Relaxed structures: LiLa2FeO6

In LiLa2FeO6, one Fe atom in 4 was replaced by P, S or Mo. All runs used one cell of 40 atoms, in which the atoms and the lattice relaxed.

LiLa2FeO6 (R-3), spin-polarized, not the ground state, relaxed in HSE12:
{"group": "R-3", "cell": {"a": 5.436, "c": 13.041}, "sites": [["Fe", "3b", 0, 0, 0.5], ["La", "6c", 0, 0, 0.2499], ["Li", "3a", 0, 0, 0], ["O", "18f", 0.0202, 0.5604, 0.2467]]}

P substituting for Fe in LiLa2FeO6 (R-3), 1 in 4, spin-polarized, not the ground state, relaxed in r2SCAN:
{"group": "R-3", "cell": {"a": 10.823, "c": 13.08}, "sites": [["Fe", "9d", 0, 0.5, 0.5], ["La", "6c", 0, 0, 0.2486], ["La", "18f", 0.0035, 0.5024, 0.2502], ["Li", "3a", 0, 0, 0], ["Li", "9e", 0, 0.5, 0], ["O", "18f", 0.0046, 0.7729, 0.7561], ["O", "18f", 0.0112, 0.2758, 0.7493], ["O", "18f", 0.0594, 0.9102, 0.4243], ["O", "18f", 0.062, 0.1754, 0.9133], ["P", "3b", 0, 0, 0.5]]}

P substituting for Fe in LiLa2FeO6 (R-3), 1 in 4, spin-polarized, not the ground state, relaxed in PBEsol:
{"group": "R-3", "cell": {"a": 10.759, "c": 12.965}, "sites": [["Fe", "9d", 0, 0.5, 0.5], ["La", "6c", 0, 0, 0.2476], ["La", "18f", 0.0041, 0.5032, 0.2506], ["Li", "3a", 0, 0, 0], ["Li", "9e", 0, 0.5, 0], ["O", "18f", 0.0034, 0.7733, 0.7566], ["O", "18f", 0.0117, 0.2769, 0.7479], ["O", "18f", 0.0595, 0.1749, 0.9136], ["O", "18f", 0.0602, 0.91, 0.4236], ["P", "3b", 0, 0, 0.5]]}

P substituting for Fe in LiLa2FeO6 (R-3), 1 in 4, spin-polarized, not the ground state, relaxed in HSE06:
{"group": "R-3", "cell": {"a": 10.821, "c": 13.038}, "sites": [["Fe", "9d", 0, 0.5, 0.5], ["La", "6c", 0, 0, 0.2485], ["La", "18f", 0.0042, 0.5029, 0.2504], ["Li", "3a", 0, 0, 0], ["Li", "9e", 0, 0.5, 0], ["O", "18f", 0.0053, 0.7754, 0.7565], ["O", "18f", 0.0125, 0.2786, 0.7491], ["O", "18f", 0.0572, 0.9088, 0.4244], ["O", "18f", 0.0599, 0.1764, 0.9129], ["P", "3b", 0, 0, 0.5]]}

P substituting for Fe in LiLa2FeO6 (R-3), 1 in 4, spin-polarized, not the ground state, relaxed in HSE12:
{"group": "R-3", "cell": {"a": 10.796, "c": 13.024}, "sites": [["Fe", "9d", 0, 0.5, 0.5], ["La", "6c", 0, 0, 0.2488], ["La", "18f", 0.004, 0.5026, 0.2503], ["Li", "3a", 0, 0, 0], ["Li", "9e", 0, 0.5, 0], ["O", "18f", 0.0055, 0.7745, 0.7563], ["O", "18f", 0.0121, 0.2774, 0.7494], ["O", "18f", 0.0579, 0.9095, 0.4245], ["O", "18f", 0.0612, 0.1764, 0.9129], ["P", "3b", 0, 0, 0.5]]}

S substituting for Fe in LiLa2FeO6 (R-3), 1 in 4, spin-polarized, not the ground state, relaxed in r2SCAN:
{"group": "R-3", "cell": {"a": 10.823, "c": 13.073}, "sites": [["Fe", "9d", 0, 0.5, 0.5], ["La", "6c", 0, 0, 0.2458], ["La", "18f", 0.0017, 0.4985, 0.7485], ["Li", "3a", 0, 0, 0], ["Li", "9e", 0, 0.5, 0], ["O", "18f", 0.0034, 0.772, 0.7559], ["O", "18f", 0.0101, 0.2745, 0.7484], ["O", "18f", 0.0567, 0.9116, 0.4261], ["O", "18f", 0.0635, 0.1746, 0.9138], ["S", "3b", 0, 0, 0.5]]}

S substituting for Fe in LiLa2FeO6 (R-3), 1 in 4, spin-polarized, not the ground state, relaxed in PBEsol:
{"group": "R-3", "cell": {"a": 10.75, "c": 12.978}, "sites": [["Fe", "9d", 0, 0.5, 0.5], ["La", "6c", 0, 0, 0.2444], ["La", "18f", 0.001, 0.4976, 0.7481], ["Li", "3a", 0, 0, 0], ["Li", "9e", 0, 0.5, 0], ["O", "18f", 0.002, 0.7714, 0.7565], ["O", "18f", 0.0107, 0.2747, 0.7474], ["O", "18f", 0.0579, 0.9116, 0.4256], ["O", "18f", 0.0612, 0.1738, 0.9141], ["S", "3b", 0, 0, 0.5]]}

Mo substituting for Fe in LiLa2FeO6 (R-3), 1 in 4, spin-polarized, not the ground state, relaxed in r2SCAN:
40
Lattice="-5.4881 3.1672 -4.4108 5.4821 3.1642 -4.4054 -0.0004 -6.3217 -4.4011" pbc="T T T"
La -0.012 0 -9.963
O 2.417 -0.163 -9.858
O -1.07 2.206 -9.857
O -1.401 -2.013 -9.829
O 3.994 -3.877 -7.662
La -2.847 -1.663 -7.7
La 2.849 -1.627 -7.718
O -5.348 -1.506 -7.678
O 0.402 -1.496 -7.709
O -1.514 0.411 -7.706
O 1.102 1.117 -7.696
La -0.013 3.302 -7.741
O 1.377 5.394 -7.716
O -1.506 -3.701 -7.514
O 3.956 0.525 -7.539
O -2.447 3.172 -7.521
Mo -0.006 0.007 -6.612
O 2.436 -3.158 -5.703
O -3.967 -0.511 -5.685
O 1.495 3.715 -5.711
O -4.005 3.891 -5.562
O -1.389 -5.38 -5.509
La 0.002 -3.288 -5.484
O -1.113 -1.103 -5.528
O 1.503 -0.397 -5.518
O -0.413 1.51 -5.516
O 5.337 1.519 -5.546
La -2.86 1.64 -5.506
La 2.836 1.677 -5.525
Li -2.747 -1.575 -4.41
Li 2.738 -1.577 -4.407
Li -0.005 3.168 -4.412
O 1.058 -2.192 -3.368
O -2.428 0.176 -3.366
O 1.389 2.027 -3.395
La 0.001 0.014 -3.261
Fe -0.003 -3.159 -2.204
Fe -2.746 1.586 -2.209
Fe 2.739 1.584 -2.206
Li -0.002 0.002 -0.004

Mo substituting for Fe in LiLa2FeO6 (R-3), 1 in 4, spin-polarized, not the ground state, relaxed in PBEsol:
40
Lattice="-5.4442 3.1425 -4.3686 5.4449 3.142 -4.3698 0.0008 -6.283 -4.3681" pbc="T T T"
La -0.007 -0.003 -9.876
O 2.406 -0.176 -9.754
O -1.379 -1.999 -9.736
O -1.051 2.185 -9.75
La 2.847 -1.624 -7.654
O -1.511 0.387 -7.652
La -0.021 3.281 -7.662
O 3.979 -3.865 -7.617
La -2.831 -1.656 -7.645
O -5.327 -1.506 -7.62
O 0.424 -1.498 -7.649
O 1.092 1.122 -7.643
O 1.37 5.37 -7.64
O 3.922 0.532 -7.458
O -1.488 -3.663 -7.44
O -2.426 3.127 -7.446
Mo -0.002 0.003 -6.557
O 2.423 -3.121 -5.668
O -3.925 -0.526 -5.656
O 1.484 3.669 -5.674
O -1.373 -5.364 -5.474
La 0.018 -3.275 -5.452
O -1.095 -1.116 -5.471
O 1.508 -0.381 -5.462
O -0.428 1.504 -5.464
O 5.323 1.511 -5.494
La -2.851 1.629 -5.46
La 2.827 1.662 -5.469
O -3.982 3.871 -5.497
Li -2.724 -1.568 -4.372
Li 2.72 -1.568 -4.372
Li -0.002 3.144 -4.373
O 1.048 -2.18 -3.364
O -2.409 0.182 -3.359
O 1.376 2.005 -3.378
La 0.003 0.008 -3.237
Fe -0.002 -3.139 -2.188
Fe -2.724 1.573 -2.188
Fe 2.72 1.573 -2.188
Li -0.002 0.002 -0.004
